Relaxed structures: CdAl2O4

In CdAl2O4 at 4 GPa, every Al atom was replaced by Sc or Ga. Each began in the structure of CdAl2O4, and the atoms and the lattice relaxed at 4 GPa within its symmetry.

CdSc2O4 (I-4), at 4 GPa, relaxed in PBEsol (VASP):
{"group": "I-4", "cell": {"a": 4.847, "c": 9.462}, "sites": [["Cd", "2a", 0, 0, 0], ["O", "8g", 0.2041, 0.7399, 0.38], ["Sc", "2b", 0, 0, 0.5], ["Sc", "2c", 0, 0.5, 0.25]]}

CdGa2O4 (I-4), at 4 GPa, relaxed in PBEsol (VASP):
{"group": "I-4", "cell": {"a": 4.934, "c": 7.788}, "sites": [["Cd", "2a", 0, 0, 0], ["Ga", "2b", 0, 0, 0.5], ["Ga", "2c", 0, 0.5, 0.25], ["O", "8g", 0.1926, 0.7505, 0.3735]]}
